SrMgGa4 (P-6m2)

The starting structure is a calculated one from the Open Quantum Materials Database.

Our DFT code relaxed the cell in r2SCAN, with our DFT code's soft PAW datasets, plane waves to 500 eV, Gaussian smearing of 0.1 eV. A copy was also relaxed with the hybrid HSE06 (our DFT code).

Computing times, on virtual CPUs of a shared AMD EPYC server
Method | k-points | One run
r2SCAN (our DFT code) | 10×10×5 | 56 s on 1 CPU
r2SCAN+SOC (our DFT code) | 10×10×5 | 1.8 min on 1 CPU
rMS-RPBEl (VASP) | 10×10×5 | not given
HSE06 (our DFT code) | 8×8×4 | 62 s on 4 CPUs
HISS (our DFT code) | 8×8×4 | 79 s on 4 CPUs
One run is the wall time to compute the 6-atom cell from scratch, at fixed geometry with those k-points, plus any analysis of its bands, orbitals and charges, which differs between methods.

The plasma energy is the unscreened one, from the bands' slopes on the Fermi surface, which was sampled on a fine grid of its own, and not on the k-mesh. It is not the plasmon's energy, which is shifted by transitions between bands. Among metals that have been measured, Drude fits to optical data mostly come within 10% of such values for simple and noble metals. They are up to about 40% lower for transition metals and their compounds, and lower still for strongly correlated ones. The mean over directions is a root mean square. The product ρλ of resistivity and mean free path follows from the Fermi surface alone, which was sampled on a fine grid of its own, and not on the k-mesh. It assumes one mean free path λ for all electrons, and gives neither ρ nor λ by itself. The smaller it is, the less resistivity a thin film's or wire's surfaces add. As a guide to real films it is rough: among metals that have been measured, fits to resistivity against thickness match it for some, and are larger for most, at times tenfold. The mean over directions is a harmonic one. HSE06 tends to make a metal's bands too wide and its moments too large, so a GGA is often nearer to measurement.

The crystal is hexagonal (P-6m2). Its primitive cell in POSCAR format:
SrMgGa4
1.0
4.3861 0 0
-2.193 3.7985 0
0 0 7.617
Mg Ga Sr
1 4 1
Direct
0 0 0.5
0.3333 0.6667 0.2439
0.3333 0.6667 0.7561
0.6667 0.3333 0.3161
0.6667 0.3333 0.6839
0 0 0

Formation energy (eV/atom): r2SCAN gives −0.378, HSE06 gives −0.345
Volume per atom (Å³): r2SCAN gives 21.15, HSE06 gives 21.43
Drude plasma energy (mean over directions), in eV: r2SCAN gives 3.86
Resistivity times mean free path, ρλ (mean over directions), in 10⁻¹⁶ Ω m²: r2SCAN gives 23.5

It has no band gap in r2SCAN. It has none in HSE06 or HISS either.

At 0 K, PBEsol in our DFT code finds an imaginary vibration in a supercell of 192 atoms, which may only come from too few k-points, though HSE06 finds no imaginary vibration at the zone centre.